Relaxed structures: SrRh2O6

In SrRh2O6, every O atom was replaced by S or Se. Each began in the structure of SrRh2O6, and the atoms and the lattice relaxed within its symmetry.

SrRh2O6 (P-31m), spin-polarized, relaxed in PBEsol (our DFT code):
{"group": "P-31m", "cell": {"a": 5.198, "c": 5.154}, "sites": [["O", "6k", 0, 0.3848, 0.2945], ["Rh", "2d", "1/3", "2/3", 0.5], ["Sr", "1a", 0, 0, 0]]}

SrRh2O6 (P-31m), spin-polarized, relaxed in LDA (Quantum ESPRESSO) (doubtful):
{"group": "P-31m", "cell": {"a": 5.176, "c": 5.02}, "sites": [["O", "6k", 0, 0.385, 0.2901], ["Rh", "2d", "1/3", "2/3", 0.5], ["Sr", "1a", 0, 0, 0]]}

SrRh2O6 (P-31m), spin-polarized, relaxed in r2SCAN-L (VASP) (doubtful):
{"group": "P-31m", "cell": {"a": 5.229, "c": 5.25}, "sites": [["O", "6k", 0, 0.3782, 0.2973], ["Rh", "2d", "1/3", "2/3", 0.5], ["Sr", "1a", 0, 0, 0]]}

SrRh2O6 (P-31m), spin-polarized, relaxed in HISS (our DFT code) (doubtful):
{"group": "P-31m", "cell": {"a": 5.099, "c": 5.425}, "sites": [["O", "6k", 0, 0.3753, 0.3043], ["Rh", "2d", "1/3", "2/3", 0.5], ["Sr", "1a", 0, 0, 0]]}

SrRh2O6 (P-31m), spin-polarized, relaxed in HSE06 (our DFT code) (doubtful):
{"group": "P-31m", "cell": {"a": 5.151, "c": 5.377}, "sites": [["O", "6k", 0, 0.3739, 0.3045], ["Rh", "2d", "1/3", "2/3", 0.5], ["Sr", "1a", 0, 0, 0]]}

SrRh2O6 (P-31m), spin-polarized, relaxed in WC (SIESTA):
{"group": "P-31m", "cell": {"a": 5.224, "c": 5.161}, "sites": [["O", "6k", 0, 0.3851, 0.2928], ["Rh", "2d", "1/3", "2/3", 0.5], ["Sr", "1a", 0, 0, 0]]}

SrRh2S6 (P-31m), unstable to distortion according to a learned potential, relaxed in r2SCAN-L (VASP):
{"group": "P-31m", "cell": {"a": 6.608, "c": 4.854}, "sites": [["Rh", "2d", "1/3", "2/3", 0.5], ["S", "6k", 0, 0.404, 0.2306], ["Sr", "1a", 0, 0, 0]]}

SrRh2S6 (P-31m), unstable to distortion according to a learned potential, relaxed in HISS (our DFT code):
{"group": "P-31m", "cell": {"a": 6.688, "c": 4.566}, "sites": [["Rh", "2d", "1/3", "2/3", 0.5], ["S", "6k", 0, 0.4171, 0.2058], ["Sr", "1a", 0, 0, 0]]}

SrRh2S6 (P-31m), unstable to distortion according to a learned potential, relaxed in HSE06 (our DFT code):
{"group": "P-31m", "cell": {"a": 6.686, "c": 4.582}, "sites": [["Rh", "2d", "1/3", "2/3", 0.5], ["S", "6k", 0, 0.4157, 0.2098], ["Sr", "1a", 0, 0, 0]]}

SrRh2S6 (P-31m), unstable to distortion according to a learned potential, relaxed in WC (SIESTA):
{"group": "P-31m", "cell": {"a": 6.654, "c": 4.634}, "sites": [["Rh", "2d", "1/3", "2/3", 0.5], ["S", "6k", 0, 0.4101, 0.2156], ["Sr", "1a", 0, 0, 0]]}

SrRh2Se6 (P-31m), unstable to distortion according to a learned potential, relaxed in LDA (Quantum ESPRESSO):
{"group": "P-31m", "cell": {"a": 6.849, "c": 4.934}, "sites": [["Rh", "2d", "1/3", "2/3", 0.5], ["Se", "6k", 0, 0.4015, 0.2309], ["Sr", "1a", 0, 0, 0]]}

SrRh2Se6 (P-31m), unstable to distortion according to a learned potential, relaxed in r2SCAN (our DFT code):
{"group": "P-31m", "cell": {"a": 6.949, "c": 5.076}, "sites": [["Rh", "2d", "1/3", "2/3", 0.5], ["Se", "6k", 0, 0.4028, 0.2329], ["Sr", "1a", 0, 0, 0]]}

SrRh2Se6 (P-31m), unstable to distortion according to a learned potential, relaxed in r2SCAN-L (VASP):
{"group": "P-31m", "cell": {"a": 6.951, "c": 5.151}, "sites": [["Rh", "2d", "1/3", "2/3", 0.5], ["Se", "6k", 0, 0.3999, 0.2349], ["Sr", "1a", 0, 0, 0]]}

SrRh2Se6 (P-31m), unstable to distortion according to a learned potential, relaxed in HISS (our DFT code):
{"group": "P-31m", "cell": {"a": 6.959, "c": 4.947}, "sites": [["Rh", "2d", "1/3", "2/3", 0.5], ["Se", "6k", 0, 0.4072, 0.2253], ["Sr", "1a", 0, 0, 0]]}

SrRh2Se6 (P-31m), unstable to distortion according to a learned potential, relaxed in HSE06 (our DFT code):
{"group": "P-31m", "cell": {"a": 6.967, "c": 4.968}, "sites": [["Rh", "2d", "1/3", "2/3", 0.5], ["Se", "6k", 0, 0.4064, 0.2278], ["Sr", "1a", 0, 0, 0]]}

SrRh2Se6 (P-31m), unstable to distortion according to a learned potential, relaxed in WC (SIESTA):
{"group": "P-31m", "cell": {"a": 6.948, "c": 5.097}, "sites": [["Rh", "2d", "1/3", "2/3", 0.5], ["Se", "6k", 0, 0.3993, 0.2327], ["Sr", "1a", 0, 0, 0]]}
